Relaxed structures: WMo3S6Se2

In WMo3S6Se2, every W atom was replaced by V or Nb. Each began in the structure of WMo3S6Se2, and the atoms and the lattice relaxed within its symmetry.

VMo3S6Se2 (Pm), relaxed in r2SCAN+D3(BJ) (VASP):
{"group": "Pm", "cell": {"a": 5.554, "b": 3.204, "c": 12.332, "beta": 90.3}, "sites": [["Mo", "1a", 0.1664, 0, 0.7465], ["Mo", "1a", 0.8399, 0, 0.2481], ["Mo", "1b", 0.3342, 0.5, 0.2484], ["S", "1a", 0.1697, 0, 0.1225], ["S", "1a", 0.1715, 0, 0.3731], ["S", "1a", 0.8212, 0, 0.6305], ["S", "1b", 0.3335, 0.5, 0.6238], ["S", "1b", 0.3374, 0.5, 0.8689], ["S", "1b", 0.6682, 0.5, 0.1253], ["Se", "1a", 0.825, 0, 0.8802], ["Se", "1b", 0.6724, 0.5, 0.3862], ["V", "1b", 0.6606, 0.5, 0.7465]]}

NbMo3S6Se2 (Pm), relaxed in r2SCAN+D3(BJ) (VASP):
{"group": "Pm", "cell": {"a": 5.621, "b": 3.247, "c": 12.39, "beta": 90.11}, "sites": [["Mo", "1a", 0.1649, 0, 0.2529], ["Mo", "1a", 0.839, 0, 0.7519], ["Mo", "1b", 0.3325, 0.5, 0.7517], ["Nb", "1b", 0.6646, 0.5, 0.2534], ["S", "1a", 0.1683, 0, 0.6285], ["S", "1a", 0.1706, 0, 0.8759], ["S", "1a", 0.8363, 0, 0.3768], ["S", "1b", 0.3258, 0.5, 0.3775], ["S", "1b", 0.3263, 0.5, 0.1292], ["S", "1b", 0.6688, 0.5, 0.873], ["Se", "1a", 0.8341, 0, 0.1135], ["Se", "1b", 0.6688, 0.5, 0.6156]]}
